Relaxed structures: Pb2O3

Films of Pb2O3 with (001) faces were cut to different thicknesses. Each has the bulk's composition, and bare surfaces. The in-plane lattice was held at the bulk's, and all atoms relaxed.

Pb2O3 (Pnma), relaxed in HSE06:
{"group": "Pnma", "cell": {"a": 5.987, "b": 8.438, "c": 5.863}, "sites": [["O", "4c", 0.0264, 0.75, 0.0917], ["O", "8d", 0.2002, 0.5422, 0.6939], ["Pb", "4a", 0, 0, 0], ["Pb", "4c", 0.0346, 0.25, 0.4971]]}

Pb2O3 (Pnma), relaxed in PBEsol:
{"group": "Pnma", "cell": {"a": 6.04, "b": 8.46, "c": 5.85}, "sites": [["O", "4c", 0.0337, 0.75, 0.0993], ["O", "8d", 0.1945, 0.544, 0.6872], ["Pb", "4a", 0, 0, 0], ["Pb", "4c", 0.0427, 0.25, 0.4955]]}

Pb2O3 (Pnma), relaxed in r2SCAN:
{"group": "Pnma", "cell": {"a": 6.019, "b": 8.48, "c": 5.877}, "sites": [["O", "4c", 0.0287, 0.75, 0.0944], ["O", "8d", 0.1974, 0.5426, 0.6909], ["Pb", "4a", 0, 0, 0], ["Pb", "4c", 0.0369, 0.25, 0.4972]]}

Pb2O3 (Pnma), relaxed in r2SCAN+rVV10:
{"group": "Pnma", "cell": {"a": 5.995, "b": 8.447, "c": 5.853}, "sites": [["O", "4c", 0.0273, 0.75, 0.0945], ["O", "8d", 0.197, 0.5427, 0.6907], ["Pb", "4a", 0, 0, 0], ["Pb", "4c", 0.0371, 0.25, 0.4964]]}

The (001) surface of Pb2O3 (Pnma), 5.9 Å film, relaxed in HSE06:
20
Lattice="5.9871 0 0 0 8.4359 0 0 0 18.1156" pbc="T T F"
Pb 2.596 6.327 6.684
O 1.628 0.351 6.793
O 1.628 3.867 6.793
Pb 3.069 2.109 6.992
O 0.696 6.327 7.739
O 4.106 4.547 8.055
O 4.106 8.107 8.055
Pb 0.17 0.021 8.162
Pb 0.17 4.197 8.162
O 5.78 2.109 8.852
O 2.786 2.109 9.263
Pb 3.163 0.021 9.954
Pb 3.163 4.197 9.954
O 1.112 4.547 10.06
O 1.112 8.107 10.06
O 3.69 6.327 10.376
Pb 0.075 2.109 11.124
O 4.622 0.351 11.322
O 4.622 3.867 11.322
Pb 5.589 6.327 11.431

The (001) surface of Pb2O3 (Pnma), 5.9 Å film, relaxed in PBEsol:
20
Lattice="6.0403 0 0 0 8.4595 0 0 0 18.1156" pbc="T T F"
Pb 2.647 6.345 6.742
O 1.684 0.319 6.83
O 1.684 3.91 6.83
Pb 3.118 2.115 7.027
O 0.703 6.345 7.798
O 4.12 4.532 7.993
O 4.12 8.157 7.993
Pb 0.167 0.015 8.179
Pb 0.167 4.215 8.179
O 5.751 2.115 8.823
O 2.731 2.115 9.292
Pb 3.188 0.015 9.936
Pb 3.188 4.215 9.936
O 1.1 4.532 10.123
O 1.1 8.157 10.123
O 3.724 6.345 10.317
Pb 0.098 2.115 11.088
O 4.704 0.319 11.286
O 4.704 3.91 11.286
Pb 5.667 6.345 11.373

The (001) surface of Pb2O3 (Pnma), 5.9 Å film, relaxed in r2SCAN:
20
Lattice="6.0186 0 0 0 8.4791 0 0 0 18.1156" pbc="T T F"
Pb 2.647 6.359 6.713
O 1.66 0.351 6.813
O 1.66 3.889 6.813
Pb 3.1 2.12 7.005
O 0.708 6.359 7.754
O 4.105 4.575 8.025
O 4.105 8.144 8.025
Pb 0.161 0.015 8.161
Pb 0.161 4.224 8.161
O 5.766 2.12 8.842
O 2.756 2.12 9.274
Pb 3.171 0.015 9.954
Pb 3.171 4.224 9.954
O 1.096 4.575 10.09
O 1.096 8.144 10.09
O 3.718 6.359 10.362
Pb 0.091 2.12 11.111
O 4.67 0.351 11.302
O 4.67 3.889 11.302
Pb 5.657 6.359 11.403

The (001) surface of Pb2O3 (Pnma), 5.9 Å film, relaxed in r2SCAN+rVV10:
20
Lattice="5.9953 0 0 0 8.4474 0 0 0 18.1156" pbc="T T F"
Pb 2.657 6.336 6.725
O 1.656 0.355 6.815
O 1.656 3.868 6.815
Pb 3.101 2.112 7.011
O 0.71 6.336 7.76
O 4.081 4.565 8.025
O 4.081 8.106 8.025
Pb 0.159 0.016 8.16
Pb 0.159 4.208 8.16
O 5.723 2.112 8.841
O 2.725 2.112 9.274
Pb 3.156 0.016 9.956
Pb 3.156 4.208 9.956
O 1.083 4.565 10.09
O 1.083 8.106 10.09
O 3.707 6.336 10.355
Pb 0.104 2.112 11.105
O 4.653 0.355 11.3
O 4.653 3.868 11.3
Pb 5.654 6.336 11.39

The (001) surface of Pb2O3 (Pnma), 8.8 Å film, relaxed in HSE06:
30
Lattice="5.9871 0 0 0 8.4359 0 0 0 21.0406" pbc="T T F"
O 1.621 0.314 6.718
O 1.621 3.904 6.718
Pb 2.608 6.327 6.874
Pb 2.935 2.109 7.355
O 0.446 6.327 7.374
Pb 5.972 4.247 7.864
Pb 5.972 8.407 7.864
O 5.724 2.109 8.316
O 4.029 4.656 8.488
O 4.029 7.997 8.488
O 1.129 4.521 9.692
O 1.129 8.133 9.692
O 2.8 2.109 9.762
Pb 2.994 0 10.52
Pb 0.308 2.109 10.539
Pb 2.994 4.218 10.52
Pb 5.679 6.327 10.502
O 4.858 0.303 11.349
O 4.858 3.915 11.349
O 3.187 6.327 11.279
O 1.958 0.439 12.553
O 1.958 3.779 12.553
O 0.263 6.327 12.725
Pb 0.015 0.029 13.176
Pb 0.015 4.189 13.176
O 5.541 2.109 13.667
Pb 3.052 6.327 13.685
Pb 3.379 2.109 14.167
O 4.366 4.532 14.322
O 4.366 8.122 14.322

The (001) surface of Pb2O3 (Pnma), 8.8 Å film, relaxed in PBEsol:
30
Lattice="6.0403 0 0 0 8.4595 0 0 0 21.0406" pbc="T T F"
O 1.705 0.322 6.767
O 1.705 3.908 6.767
Pb 2.695 6.345 6.968
O 0.449 6.345 7.333
Pb 3.02 2.115 7.375
Pb 0.002 4.262 7.863
Pb 0.002 8.428 7.863
O 5.67 2.115 8.308
O 4.05 4.706 8.503
O 4.05 7.983 8.503
O 2.793 2.115 9.735
O 1.112 4.565 9.717
O 1.112 8.124 9.717
Pb 3.02 0 10.52
Pb 0.328 2.115 10.543
Pb 3.02 4.23 10.52
Pb 5.712 6.345 10.498
O 4.928 0.336 11.323
O 4.928 3.894 11.323
O 3.247 6.345 11.306
O 1.991 0.477 12.538
O 1.991 3.753 12.538
O 0.37 6.345 12.733
Pb 6.039 0.032 13.178
Pb 6.039 4.198 13.178
O 5.591 2.115 13.708
Pb 3.02 6.345 13.666
Pb 3.345 2.115 14.072
O 4.335 4.552 14.273
O 4.335 8.138 14.273

The (001) surface of Pb2O3 (Pnma), 8.8 Å film, relaxed in r2SCAN:
30
Lattice="6.0186 0 0 0 8.4791 0 0 0 21.0406" pbc="T T F"
O 1.674 0.329 6.745
O 1.674 3.91 6.745
Pb 2.68 6.359 6.928
Pb 2.993 2.12 7.353
O 0.466 6.359 7.36
Pb 6.012 4.269 7.852
Pb 6.012 8.45 7.852
O 5.706 2.12 8.313
O 4.04 4.71 8.493
O 4.04 8.009 8.493
O 2.811 2.12 9.735
O 1.122 4.563 9.699
O 1.122 8.155 9.699
Pb 3.009 0 10.52
Pb 0.309 2.12 10.544
Pb 3.009 4.24 10.52
Pb 5.71 6.359 10.497
O 4.897 0.324 11.341
O 4.897 3.916 11.341
O 3.208 6.359 11.306
O 1.978 0.47 12.547
O 1.978 3.769 12.547
O 0.313 6.359 12.728
Pb 0.006 0.03 13.188
Pb 0.006 4.21 13.188
O 5.552 2.12 13.68
Pb 3.025 6.359 13.688
Pb 3.339 2.12 14.113
O 4.344 4.569 14.296
O 4.344 8.15 14.296

The (001) surface of Pb2O3 (Pnma), 8.8 Å film, relaxed in r2SCAN+rVV10:
30
Lattice="5.9953 0 0 0 8.4474 0 0 0 21.0406" pbc="T T F"
O 1.674 0.335 6.759
O 1.674 3.889 6.759
Pb 2.687 6.336 6.954
Pb 2.996 2.112 7.36
O 0.463 6.336 7.37
Pb 5.987 4.251 7.859
Pb 5.987 8.42 7.859
O 5.671 2.112 8.327
O 4.016 4.7 8.505
O 4.016 7.971 8.505
O 2.809 2.112 9.732
O 1.115 4.55 9.701
O 1.115 8.122 9.701
Pb 2.998 0 10.52
Pb 2.998 4.224 10.52
Pb 5.683 6.336 10.488
Pb 0.312 2.112 10.553
O 4.881 0.326 11.34
O 4.881 3.898 11.34
O 3.187 6.336 11.309
O 1.979 0.477 12.536
O 1.979 3.747 12.536
O 0.325 6.336 12.713
Pb 0.008 0.027 13.182
Pb 0.008 4.196 13.182
O 5.532 2.112 13.671
Pb 2.999 6.336 13.681
Pb 3.309 2.112 14.087
O 4.321 4.558 14.282
O 4.321 8.113 14.282

The (001) surface of Pb2O3 (Pnma), 11.7 Å film, relaxed in HSE06:
40
Lattice="5.9871 0 0 0 8.4359 0 0 0 23.9656" pbc="T T F"
Pb 2.676 6.327 6.427
O 1.673 0.352 6.457
O 1.673 3.866 6.457
Pb 3.072 2.109 6.774
O 0.695 6.327 7.344
Pb 0.155 0.011 7.762
Pb 0.155 4.206 7.762
O 4.113 4.705 7.934
O 4.113 7.949 7.934
O 5.725 2.109 8.336
O 2.786 2.109 9.053
O 1.105 4.474 9.649
O 1.105 8.18 9.649
Pb 3.147 0.021 9.784
Pb 3.147 4.197 9.784
O 3.289 6.327 10.609
Pb 0.209 2.109 10.683
Pb 5.778 6.327 10.981
O 4.633 0.384 11.103
O 4.633 3.834 11.103
O 1.639 0.384 12.863
O 1.639 3.834 12.863
Pb 2.784 6.327 12.984
Pb 3.203 2.109 13.283
O 0.295 6.327 13.357
Pb 0.154 0.021 14.182
Pb 0.154 4.197 14.182
O 4.099 4.474 14.317
O 4.099 8.18 14.317
O 5.78 2.109 14.913
O 2.731 2.109 15.63
O 1.12 4.705 16.032
O 1.12 7.949 16.032
Pb 3.149 0.011 16.203
Pb 3.149 4.206 16.203
O 3.689 6.327 16.621
Pb 0.079 2.109 17.192
O 4.667 0.352 17.509
O 4.667 3.866 17.509
Pb 5.669 6.327 17.538

The (001) surface of Pb2O3 (Pnma), 11.7 Å film, relaxed in PBEsol:
40
Lattice="6.0403 0 0 0 8.4595 0 0 0 23.9656" pbc="T T F"
O 1.745 0.333 6.596
O 1.745 3.897 6.596
Pb 2.737 6.345 6.619
Pb 3.137 2.115 6.967
O 0.677 6.345 7.447
Pb 0.154 0.01 7.86
Pb 0.154 4.22 7.86
O 4.123 4.706 8.058
O 4.123 7.984 8.058
O 5.676 2.115 8.388
O 2.723 2.115 9.258
O 1.093 4.474 9.779
O 1.093 8.215 9.779
Pb 3.172 0.026 9.953
Pb 3.172 4.204 9.953
O 3.292 6.345 10.717
Pb 0.282 2.115 10.765
Pb 5.855 6.345 10.938
O 4.705 0.386 11.272
O 4.705 3.844 11.272
O 1.684 0.386 12.693
O 1.684 3.844 12.693
Pb 2.835 6.345 13.027
Pb 3.302 2.115 13.2
O 0.272 6.345 13.249
Pb 0.152 0.026 14.013
Pb 0.152 4.204 14.013
O 4.113 4.474 14.186
O 4.113 8.215 14.186
O 5.743 2.115 14.708
O 2.656 2.115 15.578
O 1.103 4.706 15.907
O 1.103 7.984 15.907
Pb 3.174 0.01 16.106
Pb 3.174 4.22 16.106
O 3.697 6.345 16.519
Pb 0.117 2.115 16.999
Pb 5.757 6.345 17.347
O 4.766 0.333 17.369
O 4.766 3.897 17.369

The (001) surface of Pb2O3 (Pnma), 11.7 Å film, relaxed in r2SCAN:
40
Lattice="6.0186 0 0 0 8.4791 0 0 0 23.9656" pbc="T T F"
O 1.723 0.353 6.556
O 1.723 3.886 6.556
Pb 2.741 6.359 6.563
Pb 3.117 2.12 6.898
O 0.701 6.359 7.418
Pb 0.148 0.009 7.818
Pb 0.148 4.231 7.818
O 4.118 4.743 8.042
O 4.118 7.976 8.042
O 5.701 2.12 8.373
O 2.764 2.12 9.188
O 1.089 4.48 9.729
O 1.089 8.239 9.729
Pb 3.151 0.024 9.917
Pb 3.151 4.215 9.917
Pb 0.248 2.12 10.736
O 3.256 6.359 10.698
Pb 5.837 6.359 10.94
O 4.672 0.383 11.232
O 4.672 3.857 11.232
O 1.663 0.383 12.734
O 1.663 3.857 12.734
Pb 2.827 6.359 13.026
Pb 3.258 2.12 13.23
O 0.247 6.359 13.268
Pb 0.142 0.024 14.048
Pb 0.142 4.215 14.048
O 4.099 4.48 14.237
O 4.099 8.239 14.237
O 5.774 2.12 14.778
O 2.692 2.12 15.593
O 1.108 4.743 15.923
O 1.108 7.976 15.923
Pb 3.157 0.009 16.148
Pb 3.157 4.231 16.148
O 3.71 6.359 16.548
Pb 0.107 2.12 17.068
O 4.733 0.353 17.41
O 4.733 3.886 17.41
Pb 5.75 6.359 17.403

The (001) surface of Pb2O3 (Pnma), 11.7 Å film, relaxed in r2SCAN+rVV10:
40
Lattice="5.9953 0 0 0 8.4474 0 0 0 23.9656" pbc="T T F"
O 1.73 0.355 6.623
O 1.73 3.868 6.623
Pb 2.754 6.336 6.663
Pb 3.12 2.112 6.994
O 0.685 6.336 7.465
Pb 0.137 0.009 7.858
Pb 0.137 4.215 7.858
O 4.094 4.732 8.145
O 4.094 7.94 8.145
O 5.66 2.112 8.405
O 2.75 2.112 9.295
O 1.081 4.458 9.761
O 1.081 8.213 9.761
Pb 3.13 0.026 10.024
Pb 3.13 4.198 10.024
Pb 0.277 2.112 10.764
O 3.202 6.336 10.762
Pb 5.824 6.336 10.898
O 4.672 0.372 11.323
O 4.672 3.851 11.323
O 1.674 0.372 12.643
O 1.674 3.851 12.643
Pb 2.826 6.336 13.067
Pb 3.275 2.112 13.202
O 0.205 6.336 13.204
Pb 0.132 0.026 13.941
Pb 0.132 4.198 13.941
O 4.078 4.458 14.204
O 4.078 8.213 14.204
O 5.748 2.112 14.67
O 2.662 2.112 15.56
O 1.096 4.732 15.82
O 1.096 7.94 15.82
Pb 3.134 0.009 16.108
Pb 3.134 4.215 16.108
O 3.683 6.336 16.501
Pb 0.122 2.112 16.972
O 4.727 0.355 17.342
O 4.727 3.868 17.342
Pb 5.752 6.336 17.303
